Ta2NbGeSi5 (C2)

This crystal was modelled from Ta2WGeSi5 (C2; itself made from TaSi2 by substitution) by replacing W by Nb.

We optimised the atoms and lattice with plane-wave r2SCAN in our DFT code, keeping the symmetry. For comparison we relaxed it with PBEsol (our DFT code) and the machine-learned potential PET-OMat-S.

Computing times, on virtual CPUs of a shared AMD EPYC server
Method | k-points | One run
r2SCAN (our DFT code) | 8×8×5 | 66 s on 1 CPU
PBEsol (our DFT code) | 8×8×5 | 70 s on 1 CPU
OFR2 (VASP) | 8×8×5 | not given
LAK (VASP) | 8×8×5 | not given
HSE06 (our DFT code) | 8×8×5 | 80 s on 6 CPUs
PET-OMat-S | n/a | under 1 s on 1 CPU
One run is the wall time to compute the 9-atom cell from scratch, at fixed geometry with those k-points, plus any analysis of its bands, orbitals and charges, which differs between methods.

The resistivity is only the part that phonons cause in a perfect, ordered crystal, by the Boltzmann equation with harmonic phonons and no thermal expansion. In tests, half of 74 compounds measured 1.1 to 2 times r2SCAN's value, or 1.2 to 2.1 times PBEsol's, in part from their defects. A quarter measured more, carbides often several times as much, and a few about a third less than was computed. Spin-orbit coupling is left out, and can matter with Ta: in tests with Ta, W, Re, Ir and Pt, leaving it out put the resistivity 4 to 36% low. The mean over directions is the inverse of the mean conductivity, and is near a polycrystal's value.

Monoclinic, C2 (No. 5), with a = 4.811 Å, b = 8.348 Å, c = 6.597 Å, β = 90.1°
Si 2b (0, 0.159, 1/2), 4c (0.238, 0.078, 0.168), 4c (0.259, 0.424, 0.163)
Ge 2b (0, 0.838, 1/2)
Ta 4c (0.253, 0.749, 0.163)
Nb 2b (0, 0.500, 1/2)

Property | r2SCAN | PBEsol | PET-OMat-S
Formation energy (eV/atom) | −0.436 | −0.562 | −0.446
Volume per atom (Å³) | 14.72 | 14.57 | 15.01
Resistivity from phonons at 300 K (mean over directions), in μΩ cm | 33.8 | 35.1 | n/a
Bulk modulus (GPa) | n/a | 189 | 173

It has no band gap in r2SCAN, and the states at the Fermi level are mainly Ta d and Nb d. It has none in HSE06 either.

At 0 K, r2SCAN finds no imaginary vibration in a supercell of 162 atoms.